Computed properties of Zr2PtPdGa2 (P-6m2)

Zr2PtPdGa2 was built from Ti2PtPdGa2 (P-6m2) by replacing Ti by Zr.

Method
We optimised the atoms and lattice with plane-wave r2SCAN in our DFT code, keeping the symmetry. We then ran the hybrid HSE06 (our DFT code) on the result. For comparison we relaxed it with PBEsol (our DFT code) and the machine-learned potential SevenNet-l3i5.

Computing times, on virtual CPUs of a shared AMD EPYC server
Method | k-points | One run
r2SCAN (our DFT code) | 9×9×7 | 42 s on 1 CPU
r2SCAN (GPAW) | 9×9×7 | not given
PBEsol (our DFT code) | 9×9×7 | 30 s on 1 CPU
rSCAN (GPAW) | 9×9×7 | not given
OFR2 (VASP) | 9×9×7 | not given
HSE06 (our DFT code) | 7×7×6 | 65 s on 4 CPUs
HSEsol (our DFT code) | 7×7×6 | 60 s on 4 CPUs
SevenNet-l3i5 | n/a | under 1 s on 1 CPU
PBEsol+DMFT (w2dynamics) | 14×14×8 | not given
One run is the wall time to compute the 6-atom cell from scratch, at fixed geometry with those k-points, plus any analysis of its bands, orbitals and charges, which differs between methods. DMFT's k-points and times are for primitive cells, which can have fewer atoms, and one run covers its bands and all the iterations of its loop.

HSE06 tends to make a metal's bands too wide and its moments too large, so a GGA is often nearer to measurement. The density of states is a broadened average over interpolated bands, and can be 20% or more from the value at the Fermi level itself.

Structure
The crystal is hexagonal, P-6m2 (No. 187), with a = 4.477 Å, c = 5.910 Å. Its sites are Zr 2g (0, 0, 0.251); Ga 1d (1/3, 2/3, 1/2), 1e (2/3, 1/3, 0); Pd 1c (1/3, 2/3, 0); Pt 1f (2/3, 1/3, 1/2).

Properties
Property | r2SCAN | HSE06 | PBEsol | SevenNet-l3i5
Formation energy (eV/atom) | −0.888 | n/a | −0.874 | −0.845
Volume per atom (Å³) | 17.10 | n/a | 16.65 | 17.58
Bulk modulus (GPa) | n/a | n/a | 155 | 134
Density of states at E_F (states/eV per atom) | 0.53 | 0.46 | 0.53 | n/a
Highest phonon at Γ (cm⁻¹) | n/a | n/a | 259 | 208

It has no band gap in r2SCAN. It has none in HSE06 or HSEsol either. Dynamical mean-field theory (PBEsol+DMFT in w2dynamics; U = 5.1 eV and J = 0.7 eV on Pd d) describes the paramagnet at 600 K. Such results depend on U and J. The paramagnet is a Fermi liquid. It has a mass enhancement of 1.0 and no large unscreened d moment.

Stability
At 0 K, PBEsol finds no imaginary vibration at the zone centre, though SevenNet-l3i5 finds it unstable, with imaginary vibration at the zone centre (down to 34i cm⁻¹).